Relaxed structures: HfO2

Biaxial strain was applied to HfO2 in the (001) plane. Positive strain is tensile. The atoms and the rest of the lattice relaxed, so that the only stress is the imposed one.

HfO2 (I41/amd), relaxed in vdW-DF (SIESTA):
{"group": "I4_1/amd", "origin": 2, "cell": {"a": 4.041, "c": 10.694}, "sites": [["Hf", "4b", 0, 0.25, 0.375], ["O", "8e", 0, 0.25, 0.1732]]}

HfO2 (I41/amd), -1% biaxial strain in the (001) plane, relaxed in PBEsol (VASP):
{"group": "I4_1/amd", "origin": 2, "cell": {"a": 3.933, "c": 10.601}, "sites": [["Hf", "4b", 0, 0.25, 0.375], ["O", "8e", 0, 0.25, 0.1745]]}

HfO2 (I41/amd), -1% biaxial strain in the (001) plane, relaxed in r2SCAN (VASP):
{"group": "I4_1/amd", "origin": 2, "cell": {"a": 3.939, "c": 10.609}, "sites": [["Hf", "4b", 0, 0.25, 0.375], ["O", "8e", 0, 0.25, 0.1743]]}

HfO2 (I41/amd), -1% biaxial strain in the (001) plane, relaxed in vdW-DF (SIESTA):
{"group": "I4_1/amd", "origin": 2, "cell": {"a": 4.001, "c": 10.841}, "sites": [["Hf", "4a", 0, 0.25, 0.875], ["O", "8e", 0, 0.25, 0.0751]]}

HfO2 (I41/amd), -0.5% biaxial strain in the (001) plane, relaxed in PBEsol (VASP):
{"group": "I4_1/amd", "origin": 2, "cell": {"a": 3.953, "c": 10.53}, "sites": [["Hf", "4b", 0, 0.25, 0.375], ["O", "8e", 0, 0.25, 0.1736]]}

HfO2 (I41/amd), -0.5% biaxial strain in the (001) plane, relaxed in r2SCAN (VASP):
{"group": "I4_1/amd", "origin": 2, "cell": {"a": 3.959, "c": 10.54}, "sites": [["Hf", "4b", 0, 0.25, 0.375], ["O", "8e", 0, 0.25, 0.1734]]}

HfO2 (I41/amd), -0.5% biaxial strain in the (001) plane, relaxed in vdW-DF (SIESTA):
{"group": "I4_1/amd", "origin": 2, "cell": {"a": 4.021, "c": 10.763}, "sites": [["Hf", "4b", 0, 0.25, 0.375], ["O", "8e", 0, 0.25, 0.174]]}

HfO2 (I41/amd), +0.5% biaxial strain in the (001) plane, relaxed in PBEsol (VASP):
{"group": "I4_1/amd", "origin": 2, "cell": {"a": 3.993, "c": 10.397}, "sites": [["Hf", "4b", 0, 0.25, 0.375], ["O", "8e", 0, 0.25, 0.1718]]}

HfO2 (I41/amd), +0.5% biaxial strain in the (001) plane, relaxed in r2SCAN (VASP):
{"group": "I4_1/amd", "origin": 2, "cell": {"a": 3.998, "c": 10.412}, "sites": [["Hf", "4b", 0, 0.25, 0.375], ["O", "8e", 0, 0.25, 0.1718]]}

HfO2 (I41/amd), +0.5% biaxial strain in the (001) plane, relaxed in vdW-DF (SIESTA):
{"group": "I4_1/amd", "origin": 2, "cell": {"a": 4.061, "c": 10.627}, "sites": [["Hf", "4a", 0, 0.25, 0.875], ["O", "8e", 0, 0.25, 0.0776]]}

HfO2 (I41/amd), +1% biaxial strain in the (001) plane, relaxed in PBEsol (VASP):
{"group": "I4_1/amd", "origin": 2, "cell": {"a": 4.012, "c": 10.334}, "sites": [["Hf", "4b", 0, 0.25, 0.375], ["O", "8e", 0, 0.25, 0.171]]}

HfO2 (I41/amd), +1% biaxial strain in the (001) plane, relaxed in r2SCAN (VASP):
{"group": "I4_1/amd", "origin": 2, "cell": {"a": 4.018, "c": 10.351}, "sites": [["Hf", "4b", 0, 0.25, 0.375], ["O", "8e", 0, 0.25, 0.171]]}

HfO2 (I41/amd), +1% biaxial strain in the (001) plane, relaxed in vdW-DF (SIESTA):
{"group": "I4_1/amd", "origin": 2, "cell": {"a": 4.081, "c": 10.57}, "sites": [["Hf", "4b", 0, 0.25, 0.375], ["O", "8e", 0, 0.25, 0.1717]]}

HfO2 (I41/amd), +1% biaxial strain in the (001) plane, other dimensions held, relaxed in PBEsol (VASP):
{"group": "I4_1/amd", "origin": 2, "cell": {"a": 4.012, "c": 10.462}, "sites": [["Hf", "4b", 0, 0.25, 0.375], ["O", "8e", 0, 0.25, 0.1724]]}

HfO2 (I41/amd), +1% biaxial strain in the (001) plane, other dimensions held, relaxed in r2SCAN (VASP):
{"group": "I4_1/amd", "origin": 2, "cell": {"a": 4.018, "c": 10.468}, "sites": [["Hf", "4b", 0, 0.25, 0.375], ["O", "8e", 0, 0.25, 0.1722]]}

HfO2 (I41/amd), +1% biaxial strain in the (001) plane, other dimensions held, relaxed in vdW-DF (SIESTA):
{"group": "I4_1/amd", "origin": 2, "cell": {"a": 4.081, "c": 10.696}, "sites": [["Hf", "4b", 0, 0.25, 0.375], ["O", "8e", 0, 0.25, 0.173]]}
